Relaxed structures: BaAgI3

In BaAgI3, a fraction x of the I atoms was replaced by Br. Every composition used one cell of 10 atoms with 6 of these sites, and the atoms and the lattice relaxed.

BaAgI2Br (C2), relaxed in PBEsol:
{"group": "C2", "cell": {"a": 14.589, "b": 10.196, "c": 4.954, "beta": 91.26}, "sites": [["Ag", "2a", 0, 0.1777, 0], ["Ag", "2a", 0, 0.7943, 0], ["Ba", "4c", 0.2325, 0.5159, 0.7625], ["Br", "4c", 0.1497, 0.6965, 0.2412], ["I", "4c", 0.1056, 0.9883, 0.7305], ["I", "4c", 0.139, 0.3134, 0.2606]]}

BaAgIBr2 (C2/m), relaxed in PBEsol:
{"group": "C2/m", "cell": {"a": 14.562, "b": 9.711, "c": 4.924, "beta": 92.78}, "sites": [["Ag", "4g", 0, 0.1951, 0], ["Ba", "4i", 0.2303, 0.5, 0.7549], ["Br", "8j", 0.1491, 0.3081, 0.2386], ["I", "4i", 0.106, 0, 0.7258]]}

BaAgIBr2 (C2/m), relaxed in r2SCAN+D4:
{"group": "C2/m", "cell": {"a": 14.843, "b": 9.992, "c": 4.891, "beta": 92.06}, "sites": [["Ag", "4g", 0, 0.1963, 0], ["Ba", "4i", 0.2283, 0.5, 0.7551], ["Br", "8j", 0.1471, 0.3093, 0.2429], ["I", "4i", 0.107, 0, 0.729]]}

Ba2Ag2IBr5 (Cm), relaxed in PBEsol:
{"group": "Cm", "cell": {"a": 14.304, "b": 9.725, "c": 4.833, "beta": 92.05}, "sites": [["Ag", "4b", 0.4987, 0.3051, 0.0204], ["Ba", "2a", 0.2405, 0.5, 0.7518], ["Ba", "2a", 0.2672, 0, 0.2371], ["Br", "2a", 0.3891, 0.5, 0.2604], ["Br", "4b", 0.1505, 0.3086, 0.2419], ["Br", "4b", 0.3535, 0.1925, 0.7546], ["I", "2a", 0.0978, 0, 0.7169]]}

BaAgBr3 (C2/m), relaxed in PBEsol:
{"group": "C2/m", "cell": {"a": 13.99, "b": 9.738, "c": 4.749, "beta": 90.43}, "sites": [["Ag", "4g", 0, 0.198, 0], ["Ba", "4i", 0.2421, 0.5, 0.762], ["Br", "4i", 0.1036, 0, 0.736], ["Br", "8j", 0.147, 0.308, 0.255]]}
